Relaxed structures from a DFT study of Mg on Nb's site in LiNbO3 (R3c)

They can include metastable forms and reference structures, such as a clean host or a free molecule. Learned potentials proposed many of the starting structures, and made any amorphous part.

A periodic cell (Li38MgNb37O114, charge +3, atomic moments summing to 1.7 μB), relaxed in r2SCAN:
190
Lattice="7.7065 10.3818 4.6279 12.8441 -1.4831 -4.6279 -5.1376 11.8649 -4.6279" pbc="T T T"
O 8.524 8.876 -7.833
O 6.004 10.444 -7.693
O 8.683 11.594 -7.222
Li 10.348 8.833 -7.134
Li 4.979 8.875 -6.994
Li 7.715 13.539 -6.949
Mg 7.478 9.921 -6.648
Nb 10.283 5.972 -6.264
Nb 2.565 10.39 -6.23
O 9.548 11.264 -6.187
Nb 10.281 14.866 -6.249
O 4.501 7.518 -5.36
O 9.579 7.538 -5.399
O 11.712 9.1 -5.389
O 4.238 10.195 -5.354
O 6.814 14.508 -5.351
O 11.931 14.652 -5.354
O 11.829 17.915 -5.355
O 12.159 3.017 -5.346
O 9.307 4.577 -5.343
O 6.846 5.751 -5.348
O 11.929 5.782 -5.335
O 6.692 8.814 -5.27
O 1.562 9.018 -5.349
O -0.904 10.21 -5.35
O 8.946 10.402 -5.329
O 1.887 11.928 -5.342
O 12.156 11.95 -5.335
O 4.135 13.435 -5.342
O 9.198 13.518 -5.335
O 9.573 16.378 -5.343
Li 12.857 7.447 -4.655
Li 10.307 2.948 -4.632
Li 7.754 7.347 -4.562
Li 2.573 7.425 -4.607
Li 0.071 11.79 -4.631
Li 12.824 16.32 -4.641
Li 7.681 16.384 -4.641
Li 4.918 11.827 -4.468
Li 10.368 12.091 -4.421
Nb -2.295 13.381 -4.172
Nb 7.799 4.441 -3.969
Nb 15.428 17.748 -3.96
Nb 10.25 -0.025 -3.909
Nb 12.829 4.48 -3.916
Nb 10.305 8.83 -3.889
Nb 0.036 8.904 -3.912
Nb 5.09 8.871 -3.864
Nb 2.541 13.365 -3.91
Nb 12.884 13.367 -3.907
Nb 10.267 17.786 -3.904
Nb 7.786 13.523 -3.816
O 5.827 1.559 -3.075
O 6.054 4.316 -3.062
O 8.551 8.726 -3.121
O 13.702 8.715 -3.063
O 16.078 10.443 -3.059
O 5.842 10.46 -3.124
O 10.9 10.458 -3.101
O -1.552 11.967 -3.11
O 8.688 12.013 -3.099
O 6.055 13.135 -3.119
O 16.318 13.158 -3.054
O 6.174 16.426 -3.052
O 16.419 16.389 -3.061
O 8.563 -0.175 -3.041
O 11 1.488 -3.002
O 3.57 3.099 -3.039
O 8.714 3.055 -3.037
O 13.848 3.118 -3.048
O 11.175 4.238 -3.019
O 3.254 6.008 -3.031
O 8.395 5.983 -3.042
O 13.518 6.007 -3.029
O 0.974 7.526 -3.028
O 6.074 7.534 -2.958
O 11.231 7.51 -3.008
O -1.667 8.689 -3.05
O 3.404 8.73 -3.028
O 0.674 10.446 -3.022
O 3.548 11.998 -3.04
O 13.836 12.002 -3.03
O 0.865 13.196 -3.031
O 11.19 13.197 -3.035
O -1.924 14.847 -3.023
O 3.257 14.89 -3.044
O 13.547 14.932 -3.046
O 8.496 14.961 -2.952
O 0.994 16.428 -3.04
O 11.297 16.466 -3.024
O 3.478 17.602 -3.05
O 8.597 17.631 -3.018
O 13.778 17.688 -2.998
O 10.913 19.35 -3.045
Li 7.687 1.446 -2.311
Li 0.005 5.918 -2.288
Li 15.414 5.937 -2.312
Li 5.117 5.982 -2.289
Li 2.55 10.395 -2.28
Li 7.712 10.398 -2.348
Li 12.829 10.392 -2.318
Li 5.148 14.829 -2.315
Li 15.432 14.81 -2.331
Li -0.003 14.866 -2.27
Li 7.705 19.303 -2.307
Li 10.278 5.888 -2.244
Li 10.367 14.866 -2.229
Nb 5.25 3.101 -1.73
Nb 10.245 2.922 -1.605
Nb -0.039 2.951 -1.595
Nb 2.556 7.411 -1.587
Nb 7.699 7.418 -1.599
Nb 12.877 7.43 -1.581
Nb 17.956 7.411 -1.61
Nb 15.427 11.848 -1.598
Nb -0.018 11.91 -1.612
Nb 5.148 11.869 -1.61
Nb 10.27 11.869 -1.6
Nb 2.589 16.307 -1.609
Nb 12.894 16.32 -1.603
Nb 5.139 20.754 -1.611
Nb 7.699 16.376 -1.546
O 4.253 1.584 -0.775
O 17.282 8.962 -0.753
O 6.824 11.691 -0.754
O 11.943 11.686 -0.753
O 4.487 13.412 -0.751
O 4.152 19.362 -0.8
O 1.657 20.54 -0.768
O 1.871 0.065 -0.695
O 1.645 2.754 -0.658
O 6.837 2.798 -0.742
O 4.45 4.492 -0.725
O 9.634 4.473 -0.714
O 1.547 6.057 -0.725
O 6.719 6.053 -0.712
O 11.854 6.065 -0.731
O 4.226 7.225 -0.713
O 9.379 7.221 -0.729
O 14.528 7.254 -0.71
O 1.871 8.966 -0.727
O 7.025 8.962 -0.736
O 12.153 8.97 -0.742
O 4.142 10.513 -0.744
O 9.276 10.506 -0.749
O 14.423 10.499 -0.731
O 19.582 10.471 -0.69
O 1.639 11.684 -0.729
O 17.106 11.685 -0.734
O 9.601 13.419 -0.727
O 14.749 13.412 -0.736
O 1.578 14.955 -0.724
O 6.735 14.962 -0.724
O 11.866 14.995 -0.725
O 4.259 16.129 -0.726
O 9.379 16.175 -0.683
O 1.87 17.834 -0.747
O 6.986 17.892 -0.712
Li 12.849 13.345 -0.065
Li 2.524 4.479 0.015
Li 7.736 4.466 0.035
Li 5.13 8.897 0.01
Li 10.27 8.904 0.007
Li 15.413 8.902 0.024
Li 2.584 13.343 0.008
Li 7.715 13.346 0.026
Li 5.135 17.8 0.007
Nb 5.149 5.927 0.714
Nb 10.296 5.935 0.716
Nb 2.553 10.377 0.704
Nb 7.691 10.383 0.701
Nb 12.842 10.381 0.709
Nb 5.147 14.839 0.715
Nb 10.265 14.85 0.725
O 3.455 5.732 1.598
O 5.805 7.468 1.577
O 10.967 7.482 1.577
O 3.546 9.018 1.573
O 8.697 9.038 1.58
O 13.815 9.025 1.6
O 6.021 10.203 1.577
O 11.159 10.214 1.581
O 8.378 11.929 1.58
O 6.136 13.46 1.596
O 8.615 14.643 1.62
O 5.834 16.363 1.61
Li 10.255 11.868 2.127
Li 7.704 7.42 2.297
Li 5.113 11.847 2.308
Li 7.69 10.279 4.4

A periodic cell (Li38MgNb37O114, charge -2, atomic moments summing to 0.8 μB), relaxed in r2SCAN:
190
Lattice="7.7065 10.3818 4.6279 12.8441 -1.4831 -4.6279 -5.1376 11.8649 -4.6279" pbc="T T T"
Li 7.705 10.377 -9.155
O 8.419 8.918 -7.7
O 6.11 10.484 -7.689
O 8.61 11.714 -7.664
Li 7.756 13.366 -7.003
Li 5.216 8.913 -6.909
Li 10.229 8.957 -6.917
Mg 7.727 10.323 -6.368
Nb 10.268 5.932 -6.242
Nb 2.571 10.386 -6.237
Nb 10.277 14.827 -6.245
O 12.165 3.012 -5.372
O 9.283 4.555 -5.37
O 6.799 5.746 -5.369
O 11.95 5.75 -5.371
O 4.418 7.45 -5.35
O 1.552 9.025 -5.376
O 11.902 9.001 -5.352
O -0.901 10.211 -5.365
O 1.875 11.933 -5.367
O 12.158 11.916 -5.368
O 4.146 13.475 -5.379
O 9.269 13.472 -5.369
O 6.824 14.595 -5.376
O 11.954 14.651 -5.368
O 9.584 16.358 -5.362
O 11.852 17.922 -5.372
O 9.593 7.428 -5.324
O 6.639 8.97 -5.323
O 9.453 10.144 -5.327
O 4.201 10.214 -5.32
O 6.945 11.896 -5.269
Li 7.697 7.434 -4.663
Li 10.228 11.843 -4.695
Li 10.293 2.961 -4.627
Li 12.81 7.416 -4.603
Li 2.587 7.462 -4.597
Li -0.012 11.874 -4.611
Li 5.08 11.861 -4.601
Li 7.706 16.318 -4.63
Li 12.836 16.321 -4.612
Nb 12.898 4.471 -3.966
Nb 5.293 8.907 -4.004
Nb 10.193 9.02 -4.006
Nb 10.243 17.838 -3.954
Nb 10.295 -0.049 -3.896
Nb 7.702 4.457 -3.941
Nb -0.008 8.902 -3.921
Nb -2.607 13.345 -3.89
Nb 12.835 13.339 -3.928
Nb 2.567 13.357 -3.935
Nb 7.706 13.381 -3.899
Nb 15.428 17.817 -3.905
O 5.831 1.544 -3.051
O 3.567 3.081 -3.054
O 8.71 3.084 -3.063
O 13.867 3.089 -3.076
O 6.033 4.27 -3.059
O 11.206 4.254 -3.061
O 13.552 5.993 -3.057
O 0.975 7.538 -3.057
O 11.325 7.557 -3.062
O 3.461 8.671 -3.058
O 0.699 10.444 -3.059
O 16.107 10.453 -3.056
O 3.579 12 -3.058
O 8.674 11.974 -3.07
O 13.83 11.984 -3.052
O 0.903 13.179 -3.051
O 11.153 13.181 -3.054
O 16.303 13.179 -3.051
O 3.259 14.893 -3.06
O 13.52 14.879 -3.059
O 6.136 16.431 -3.052
O 16.414 16.41 -3.059
O 11.26 16.458 -3.069
O 3.466 17.611 -3.054
O 8.585 -0.178 -3.047
O 10.988 1.516 -3.035
O 3.257 5.954 -3.032
O 8.399 5.974 -3.041
O 6.129 7.508 -2.999
O -1.684 8.734 -3.042
O 8.595 8.71 -3.013
O 13.768 8.753 -3.02
O 5.836 10.474 -3.038
O 10.982 10.456 -3.008
O -1.559 11.983 -3.047
O 6.044 13.221 -3.001
O -1.871 14.893 -3.047
O 8.414 14.922 -3.044
O 0.992 16.422 -3.048
O 8.589 17.636 -3.042
O 13.731 17.611 -3.047
O 10.956 19.349 -3.05
Li 10.305 5.957 -2.368
Li 2.608 10.364 -2.359
Li 7.711 1.482 -2.321
Li 0.031 5.936 -2.302
Li 5.142 5.924 -2.3
Li 15.402 5.959 -2.298
Li 7.709 10.383 -2.301
Li 12.849 10.389 -2.3
Li -0.003 14.822 -2.309
Li 5.128 14.85 -2.293
Li 10.289 14.85 -2.314
Li 15.399 14.833 -2.317
Li 7.703 19.291 -2.3
Nb 10.278 2.964 -1.65
Nb 12.759 7.432 -1.663
Nb 2.626 7.487 -1.662
Nb 0.004 2.957 -1.61
Nb 5.134 2.957 -1.608
Nb 7.706 7.411 -1.608
Nb 17.986 7.416 -1.612
Nb 0.003 11.85 -1.61
Nb 5.145 11.867 -1.608
Nb 10.288 11.863 -1.621
Nb 15.428 11.862 -1.607
Nb 2.561 16.314 -1.607
Nb 7.71 16.329 -1.602
Nb 12.818 16.333 -1.629
Nb 5.128 20.765 -1.607
O 1.571 6.081 -0.769
O 14.5 7.216 -0.754
O 9.579 13.409 -0.754
O 11.836 14.943 -0.758
O 1.873 17.842 -0.752
O 4.141 19.383 -0.757
O 1.883 0.054 -0.725
O 4.157 1.602 -0.745
O 1.687 2.786 -0.742
O 6.824 2.798 -0.742
O 4.46 4.51 -0.735
O 9.613 4.49 -0.738
O 6.731 6.038 -0.715
O 11.85 6.04 -0.735
O 4.255 7.235 -0.717
O 9.39 7.229 -0.729
O 1.886 8.973 -0.726
O 7.026 8.953 -0.721
O 12.154 8.971 -0.721
O 17.29 8.962 -0.749
O 4.162 10.503 -0.737
O 9.279 10.509 -0.738
O 14.411 10.509 -0.735
O 19.559 10.497 -0.736
O 1.696 11.7 -0.742
O 6.821 11.694 -0.723
O 11.944 11.712 -0.717
O 17.089 11.698 -0.739
O 4.451 13.409 -0.73
O 14.724 13.403 -0.741
O 1.578 14.941 -0.736
O 6.722 14.959 -0.732
O 4.25 16.131 -0.741
O 9.379 16.159 -0.72
O 7.003 17.864 -0.734
O 1.677 20.581 -0.736
Li 7.72 4.445 0.01
Li 2.569 4.471 -0.025
Li 5.142 8.898 0.011
Li 10.269 8.902 0.001
Li 15.389 8.892 -0.023
Li 2.57 13.35 0.008
Li 7.713 13.356 0.009
Li 12.849 13.362 0.005
Li 5.123 17.79 0.01
Nb 5.142 5.93 0.706
Nb 10.28 5.933 0.697
Nb 2.567 10.39 0.698
Nb 7.711 10.384 0.704
Nb 12.842 10.382 0.708
Nb 5.139 14.829 0.704
Nb 10.279 14.826 0.694
O 3.47 5.767 1.588
O 5.832 7.472 1.58
O 10.963 7.472 1.577
O 3.575 9.027 1.568
O 8.702 9.014 1.574
O 13.819 9.018 1.576
O 6.036 10.211 1.581
O 11.161 10.21 1.583
O 8.406 11.917 1.581
O 6.131 13.46 1.575
O 8.598 14.639 1.567
O 5.838 16.363 1.571
Li 7.711 7.404 2.332
Li 5.136 11.868 2.338
Li 10.285 11.87 2.343

A periodic cell (Li38MgNb37O114, atomic moments summing to 0.8 μB), relaxed in r2SCAN:
190
Lattice="7.7065 10.3818 4.6279 12.8441 -1.4831 -4.6279 -5.1376 11.8649 -4.6279" pbc="T T T"
O 8.47 8.867 -7.752
O 5.989 10.415 -7.771
O 8.528 11.671 -7.72
Li 10.309 8.827 -7.082
Li 7.734 13.371 -7.068
Li 5.103 8.854 -6.936
Mg 7.527 10.135 -6.639
Nb 10.253 5.946 -6.252
Nb 2.546 10.386 -6.243
Nb 10.288 14.836 -6.239
O 12.151 3.023 -5.369
O 9.281 4.587 -5.36
O 4.383 7.428 -5.363
O 9.564 7.563 -5.403
O 6.584 8.921 -5.379
O 1.534 9.018 -5.372
O 11.697 9.093 -5.369
O -0.919 10.206 -5.358
O 1.842 11.914 -5.355
O 12.124 11.944 -5.359
O 4.124 13.436 -5.364
O 6.826 14.471 -5.386
O 11.961 14.661 -5.362
O 9.58 16.384 -5.37
O 11.84 17.91 -5.36
O 6.811 5.748 -5.346
O 11.906 5.795 -5.338
O 4.187 10.221 -5.338
O 9.299 13.508 -5.298
O 8.76 10.828 -5.189
O 7.606 11.525 -5.151
Li 7.689 7.449 -4.676
Li 12.883 7.408 -4.652
Li 10.278 2.971 -4.64
Li 2.575 7.453 -4.599
Li -0.061 11.865 -4.627
Li 7.697 16.313 -4.643
Li 12.848 16.317 -4.616
Li 4.938 11.835 -4.48
Li 10.325 11.982 -4.486
Nb 12.881 4.46 -3.959
Nb 5.268 8.878 -4.024
Nb 10.235 -0.046 -3.944
Nb 7.697 4.441 -3.921
Nb 10.309 8.77 -3.863
Nb 0.005 8.895 -3.927
Nb -2.664 13.342 -3.902
Nb 2.524 13.351 -3.936
Nb 12.859 13.353 -3.916
Nb 10.282 17.771 -3.905
Nb 15.406 17.772 -3.939
Nb 7.768 13.436 -3.847
O 8.543 -0.184 -3.066
O 5.809 1.529 -3.051
O 8.711 3.063 -3.057
O 13.85 3.097 -3.055
O 0.969 7.526 -3.06
O -1.691 8.692 -3.069
O 3.445 8.66 -3.073
O 8.574 8.73 -3.09
O 13.688 8.701 -3.067
O 10.882 10.428 -3.101
O 16.074 10.436 -3.075
O 5.803 10.45 -3.062
O 13.827 11.972 -3.053
O 6.04 13.124 -3.118
O 16.302 13.16 -3.066
O 3.244 14.873 -3.062
O 6.157 16.407 -3.065
O 16.395 16.397 -3.058
O 3.469 17.585 -3.065
O 13.722 17.591 -3.055
O 10.967 1.472 -3.035
O 3.562 3.068 -3.042
O 11.204 4.216 -3.044
O 6.036 4.26 -3.046
O 3.262 5.949 -3.012
O 8.411 5.967 -3.042
O 13.521 6.004 -3.043
O 6.129 7.497 -3.017
O 11.229 7.455 -2.991
O 0.643 10.436 -3.023
O -1.633 11.978 -3.036
O 3.531 11.992 -3.049
O 0.848 13.175 -3.041
O 11.182 13.156 -3.035
O -1.926 14.878 -3.029
O 8.458 14.935 -3.001
O 13.54 14.88 -3.039
O 0.987 16.413 -3.05
O 11.267 16.404 -3.049
O 8.6 17.623 -3.03
O 10.943 19.318 -3.031
O 8.694 12.062 -2.917
Li 2.572 10.348 -2.357
Li 7.681 1.478 -2.325
Li 10.274 5.83 -2.262
Li 0.023 5.935 -2.3
Li 5.139 5.913 -2.301
Li 15.418 5.914 -2.313
Li 7.703 10.387 -2.316
Li 12.819 10.374 -2.322
Li -0.033 14.843 -2.314
Li 5.136 14.812 -2.323
Li 10.326 14.821 -2.254
Li 15.414 14.815 -2.303
Li 7.699 19.288 -2.31
Nb 2.629 7.476 -1.669
Nb 5.105 2.94 -1.603
Nb 10.272 2.905 -1.646
Nb -0.025 2.96 -1.622
Nb 7.695 7.396 -1.621
Nb 12.889 7.398 -1.575
Nb 17.967 7.405 -1.617
Nb 5.135 11.843 -1.613
Nb 10.27 11.848 -1.579
Nb 15.403 11.847 -1.614
Nb -0.043 11.9 -1.622
Nb 2.565 16.292 -1.617
Nb 7.704 16.347 -1.576
Nb 12.842 16.312 -1.597
Nb 5.12 20.747 -1.615
O 1.869 0.049 -0.754
O 1.544 6.096 -0.76
O 12.146 8.941 -0.752
O 1.875 8.978 -0.752
O 17.25 8.958 -0.791
O 19.528 10.493 -0.763
O 11.976 11.666 -0.754
O 17.08 11.693 -0.758
O 4.469 13.41 -0.765
O 1.871 17.83 -0.766
O 4.13 19.361 -0.777
O 4.128 1.598 -0.728
O 1.655 2.784 -0.743
O 6.808 2.777 -0.743
O 4.452 4.5 -0.732
O 9.646 4.457 -0.741
O 6.729 6.037 -0.721
O 11.879 6.033 -0.724
O 4.25 7.231 -0.719
O 9.385 7.201 -0.742
O 14.543 7.252 -0.709
O 7.03 8.948 -0.747
O 4.127 10.505 -0.733
O 9.294 10.474 -0.716
O 14.417 10.484 -0.74
O 1.609 11.683 -0.723
O 6.808 11.675 -0.737
O 9.605 13.391 -0.703
O 14.734 13.401 -0.74
O 1.578 14.928 -0.736
O 11.844 14.933 -0.738
O 6.724 14.952 -0.739
O 4.25 16.13 -0.743
O 9.374 16.149 -0.695
O 6.982 17.867 -0.733
O 1.657 20.569 -0.748
Li 7.723 4.429 -0.006
Li 2.548 4.47 -0.031
Li 5.14 8.892 0
Li 10.271 8.867 0.014
Li 15.402 8.902 0.023
Li 2.574 13.327 0.002
Li 7.702 13.342 0.012
Li 12.847 13.337 0.001
Li 5.118 17.797 0.007
Nb 5.138 5.917 0.703
Nb 10.283 5.914 0.701
Nb 2.541 10.365 0.696
Nb 7.699 10.365 0.703
Nb 12.83 10.373 0.699
Nb 5.131 14.837 0.696
Nb 10.274 14.824 0.717
O 3.464 5.752 1.585
O 5.812 7.464 1.576
O 10.959 7.458 1.571
O 3.532 9.006 1.57
O 8.683 8.996 1.574
O 13.811 9 1.564
O 6.014 10.186 1.562
O 11.153 10.189 1.569
O 8.378 11.905 1.578
O 6.123 13.463 1.558
O 8.592 14.639 1.578
O 5.815 16.366 1.605
Li 7.703 7.388 2.309
Li 10.261 11.846 2.335
Li 5.12 11.853 2.299
Li 7.69 10.383 4.548

A periodic cell (Li38MgNb37O114, charge +2, atomic moments summing to 0.9 μB), relaxed in r2SCAN:
190
Lattice="7.7065 10.3818 4.6279 12.8441 -1.4831 -4.6279 -5.1376 11.8649 -4.6279" pbc="T T T"
O 8.599 11.94 -7.845
O 8.486 8.898 -7.69
O 6.014 10.429 -7.713
Li 10.324 8.834 -7.051
Li 5.025 8.88 -7.082
Mg 7.769 10.507 -6.975
Li 7.735 13.473 -7.046
Nb 10.26 5.93 -6.246
Nb 2.573 10.387 -6.249
Nb 10.284 14.836 -6.248
O 12.147 3.037 -5.357
O 11.938 5.776 -5.354
O 9.569 7.504 -5.367
O 4.574 7.567 -5.372
O 11.702 9.094 -5.388
O -0.887 10.214 -5.361
O 4.312 10.167 -5.38
O 1.891 11.909 -5.354
O 9.249 13.456 -5.37
O 6.823 14.544 -5.378
O 9.577 16.371 -5.355
O 11.842 17.918 -5.355
O 9.291 4.57 -5.349
O 6.848 5.763 -5.344
O 1.594 9.026 -5.345
O 9.004 10.333 -5.271
O 7.1 11.538 -5.287
O 12.132 11.97 -5.347
O 4.139 13.434 -5.339
O 11.939 14.683 -5.346
Li 7.679 16.349 -4.673
Li 10.28 2.95 -4.636
Li 2.527 7.385 -4.647
Li 12.845 7.433 -4.64
O 7.791 10.527 -4.646
Li -0.004 11.87 -4.648
Li 12.851 16.341 -4.629
Li 7.821 7.235 -4.463
Li 5.063 11.83 -4.535
Li 10.325 12.006 -4.517
Nb -2.554 13.414 -3.971
Nb 10.266 -0.031 -3.932
Nb 7.707 4.407 -3.922
Nb 12.812 4.469 -3.914
Nb 10.315 8.81 -3.885
Nb 0.004 8.918 -3.914
Nb 2.544 13.364 -3.918
Nb 12.867 13.378 -3.914
Nb 7.755 13.486 -3.873
Nb 10.258 17.776 -3.918
Nb 15.439 17.815 -3.927
Nb 4.943 8.909 -3.847
O 5.814 1.552 -3.06
O 3.572 3.118 -3.064
O 6.032 4.28 -3.053
O 3.241 6.048 -3.063
O 6.149 7.603 -3.141
O 8.588 8.693 -3.074
O 13.694 8.72 -3.057
O 5.782 10.433 -3.067
O 10.898 10.447 -3.094
O 16.071 10.448 -3.057
O 6.052 13.152 -3.087
O 16.302 13.168 -3.056
O -1.854 14.943 -3.067
O 6.146 16.428 -3.059
O 16.409 16.423 -3.055
O 0.994 16.456 -3.063
O 3.459 17.614 -3.06
O 10.918 19.343 -3.058
O 8.581 -0.178 -3.05
O 10.972 1.494 -3.019
O 8.702 3.045 -3.037
O 13.848 3.134 -3.048
O 11.158 4.246 -3.024
O 8.382 5.959 -3.037
O 13.515 6.003 -3.039
O 0.975 7.541 -3.034
O 11.25 7.483 -3.013
O -1.672 8.706 -3.049
O 3.341 8.791 -2.984
O 0.635 10.464 -3.025
O -1.654 12.019 -3.022
O 3.537 11.994 -3.041
O 13.827 12.002 -3.048
O 8.712 12.061 -3.025
O 0.852 13.181 -3.047
O 11.185 13.193 -3.033
O 3.24 14.885 -3.046
O 8.453 14.95 -3.011
O 13.55 14.927 -3.035
O 11.282 16.468 -3.016
O 8.583 17.639 -3.036
O 13.757 17.661 -3.03
Li 7.676 1.458 -2.312
Li -0.03 5.942 -2.315
Li 10.259 5.88 -2.259
Li 15.403 5.93 -2.31
Li 5.132 5.957 -2.331
Li 7.687 10.383 -2.272
Li 12.827 10.393 -2.316
Li 5.132 14.837 -2.313
Li 15.435 14.821 -2.317
Li 0.007 14.876 -2.314
Li 10.334 14.866 -2.251
Li 7.707 19.305 -2.311
Li 2.486 10.453 -2.237
Nb 10.242 2.92 -1.615
Nb 0.001 2.999 -1.624
Nb 5.136 2.989 -1.62
Nb 2.513 7.387 -1.566
Nb 7.694 7.425 -1.613
Nb 12.873 7.418 -1.583
Nb 17.959 7.408 -1.618
Nb -0.051 11.928 -1.623
Nb 5.124 11.874 -1.611
Nb 10.273 11.875 -1.599
Nb 15.416 11.857 -1.61
Nb 2.567 16.336 -1.61
Nb 12.901 16.331 -1.615
Nb 7.682 16.369 -1.579
Nb 5.152 20.766 -1.624
O 1.907 0.079 -0.776
O 4.162 1.611 -0.763
O 1.711 2.838 -0.824
O 6.68 6.067 -0.77
O 17.276 8.961 -0.765
O 19.536 10.526 -0.772
O 6.806 11.688 -0.753
O 4.451 13.42 -0.752
O 4.148 19.405 -0.757
O 1.67 20.575 -0.761
O 6.816 2.786 -0.741
O 4.444 4.523 -0.742
O 9.612 4.472 -0.724
O 1.551 6.026 -0.72
O 11.846 6.058 -0.732
O 9.363 7.229 -0.733
O 14.533 7.247 -0.724
O 4.219 7.256 -0.745
O 1.85 8.954 -0.714
O 7.008 8.965 -0.75
O 12.156 8.957 -0.738
O 4.113 10.524 -0.73
O 9.277 10.506 -0.745
O 14.418 10.499 -0.735
O 1.605 11.684 -0.725
O 11.957 11.684 -0.749
O 17.078 11.697 -0.738
O 9.613 13.427 -0.72
O 14.729 13.415 -0.74
O 1.561 14.966 -0.742
O 6.713 14.968 -0.747
O 11.862 15.021 -0.721
O 4.243 16.148 -0.739
O 9.372 16.16 -0.729
O 1.88 17.86 -0.74
O 6.997 17.891 -0.721
Li 2.562 4.464 0.007
Li 7.697 4.461 -0.001
Li 5.121 8.909 0.012
Li 10.273 8.905 0.006
Li 15.415 8.9 0.013
Li 2.555 13.355 -0.001
Li 7.699 13.361 -0.001
Li 12.833 13.361 -0.006
Li 5.122 17.812 0.013
Nb 5.125 5.94 0.695
Nb 10.277 5.933 0.705
Nb 2.544 10.383 0.71
Nb 7.697 10.388 0.693
Nb 12.851 10.389 0.7
Nb 5.128 14.843 0.696
Nb 10.268 14.858 0.711
O 3.456 5.774 1.592
O 5.807 7.486 1.559
O 10.96 7.473 1.573
O 3.538 9.024 1.579
O 8.692 9.035 1.579
O 13.838 9.032 1.606
O 6.029 10.207 1.58
O 11.171 10.203 1.56
O 8.374 11.927 1.57
O 6.132 13.486 1.558
O 8.587 14.685 1.566
O 5.811 16.38 1.589
Li 7.694 7.432 2.315
Li 5.145 11.877 2.31
Li 10.269 11.874 2.288
Li 7.711 10.399 4.137

A periodic cell (Li16MgNb15O48, charge +3, net moment 2 μB), relaxed in HSE06:
80
Lattice="-5.1376 -8.8986 0 -10.2753 0 0 -5.1376 -2.9662 -9.2559" pbc="T T T"
Li -12.806 -7.384 -9.222
Li -10.223 -3.032 -9.249
Nb -17.718 -10.325 -8.765
Nb -15.404 -5.965 -8.555
Nb -10.299 -5.914 -8.566
Nb -12.882 -10.395 -8.482
O -14.633 -4.48 -7.838
O -14.409 -7.28 -7.651
O -9.23 -7.183 -7.668
O -11.91 -6.226 -7.664
O -9.741 -4.392 -7.655
O -6.887 -2.878 -7.675
O -11.866 -2.794 -7.727
O -14.549 -10.572 -7.634
O -17.382 -8.869 -7.647
O -12.183 -8.922 -7.558
O -6.736 -6.075 -7.574
O -9.288 -10.653 -7.176
Li -12.758 -4.544 -7.144
Li -10.296 -8.628 -6.959
Li -7.935 -4.469 -7.023
Li -15.427 -8.885 -6.912
Mg -5.407 -3.425 -6.658
Nb -12.9 -7.428 -6.223
Nb -7.701 -7.381 -6.242
Nb -10.337 -2.908 -6.221
O -13.638 -2.085 -6.142
O -13.478 -5.864 -5.354
O -11.457 -4.198 -5.373
O -16.088 -10.305 -5.313
O -13.888 -8.715 -5.313
O -8.815 -8.63 -5.328
O -11.237 -7.705 -5.313
O -16.383 -7.633 -5.324
O -8.338 -5.842 -5.335
O -8.733 -3.206 -5.331
O -3.941 -2.939 -5.33
O -6.183 -4.519 -5.234
Li -10.321 -5.834 -4.822
Li -15.343 -6.007 -4.568
Li -7.979 -1.507 -4.499
Li -7.646 -10.155 -4.41
Nb -15.45 -8.864 -3.897
Nb -7.761 -4.485 -3.855
Nb -10.22 -8.694 -3.808
Nb -12.815 -4.53 -3.846
O -11.898 -9.138 -3.096
O -4.249 -4.675 -3.076
O -12.29 -2.918 -3.069
O -7.067 -2.915 -3.141
O -4.161 -1.259 -3.093
O -6.796 -9.095 -3.002
O -14.823 -7.339 -3.02
O -11.876 -5.813 -2.975
O -9.471 -4.607 -3.013
O -9.29 -1.277 -3.027
O -9.565 -7.279 -2.928
O -6.825 -5.752 -2.893
Li -12.903 -7.477 -2.48
Li -5.134 -2.955 -2.385
Li -10.349 -2.838 -2.374
Li -7.669 -7.447 -2.206
Nb -5.185 -5.937 -1.561
Nb -10.178 -5.767 -1.59
Nb -7.716 -1.488 -1.61
Nb -2.618 -1.476 -1.585
O -8.713 -2.834 -0.802
O -11.249 -1.741 -0.755
O -13.477 -8.846 -0.727
O -8.372 -8.834 -0.735
O -11.2 -7.261 -0.733
O -6.148 -7.253 -0.661
O -11.013 -4.419 -0.667
O -5.782 -4.412 -0.706
O -3.622 -2.79 -0.73
O -6.093 -1.705 -0.73
O -13.827 -6.186 -0.624
O -8.649 -6.064 -0.645
Li -10.299 -0.098 -0.299
Li -2.671 -4.417 0
